Relaxed structures: Cs2SiF6

In Cs2SiF6, one Si atom in 4 was replaced by Al, Ge or Sb. All runs used one cell of 36 atoms, in which the atoms and the lattice relaxed.

Ge substituting for Si in Cs2SiF6 (Fm-3m), 1 in 4, relaxed in r2SCAN (our DFT code):
{"group": "Pm-3m", "cell": {"a": 8.909}, "sites": [["Cs", "8g", 0.2514, 0.2514, 0.2514], ["F", "6e", 0, 0, 0.2028], ["F", "6f", 0.191, 0.5, 0.5], ["F", "12h", 0, 0.3093, 0.5], ["Ge", "1a", 0, 0, 0], ["Si", "3c", 0, 0.5, 0.5]]}

Ge substituting for Si in Cs2SiF6 (Fm-3m), 1 in 4, relaxed in PBEsol (our DFT code):
{"group": "Pm-3m", "cell": {"a": 8.875}, "sites": [["Cs", "8g", 0.2514, 0.2514, 0.2514], ["F", "6e", 0, 0, 0.2049], ["F", "6f", 0.1927, 0.5, 0.5], ["F", "12h", 0, 0.3077, 0.5], ["Ge", "1a", 0, 0, 0], ["Si", "3c", 0, 0.5, 0.5]]}

Ge substituting for Si in Cs2SiF6 (Fm-3m), 1 in 4, relaxed in PBE (CP2K):
{"group": "Pm-3m", "cell": {"a": 9.123}, "sites": [["Cs", "8g", 0.2516, 0.2516, 0.2516], ["F", "6e", 0, 0, 0.2021], ["F", "6f", 0.1892, 0.5, 0.5], ["F", "12h", 0, 0.3113, 0.5], ["Ge", "1a", 0, 0, 0], ["Si", "3c", 0, 0.5, 0.5]]}

Sb substituting for Si in Cs2SiF6 (Fm-3m), 1 in 4, spin-polarized, relaxed in r2SCAN (our DFT code):
{"group": "Pm-3m", "cell": {"a": 8.972}, "sites": [["Cs", "8g", 0.2547, 0.2547, 0.2547], ["F", "6e", 0, 0, 0.2271], ["F", "6f", 0.1903, 0.5, 0.5], ["F", "12h", 0, 0.3109, 0.5], ["Sb", "1a", 0, 0, 0], ["Si", "3c", 0, 0.5, 0.5]]}

Sb substituting for Si in Cs2SiF6 (Fm-3m), 1 in 4, spin-polarized, relaxed in PBEsol (our DFT code):
{"group": "Pm-3m", "cell": {"a": 8.943}, "sites": [["Cs", "8g", 0.2546, 0.2546, 0.2546], ["F", "6e", 0, 0, 0.2286], ["F", "6f", 0.1919, 0.5, 0.5], ["F", "12h", 0, 0.3094, 0.5], ["Sb", "1a", 0, 0, 0], ["Si", "3c", 0, 0.5, 0.5]]}

Sb substituting for Si in Cs2SiF6 (Fm-3m), 1 in 4, spin-polarized, relaxed in PBE (CP2K):
{"group": "Pm-3m", "cell": {"a": 9.189}, "sites": [["Cs", "8g", 0.255, 0.255, 0.255], ["F", "6e", 0, 0, 0.2278], ["F", "6f", 0.1885, 0.5, 0.5], ["F", "12h", 0, 0.3128, 0.5], ["Sb", "1a", 0, 0, 0], ["Si", "3c", 0, 0.5, 0.5]]}
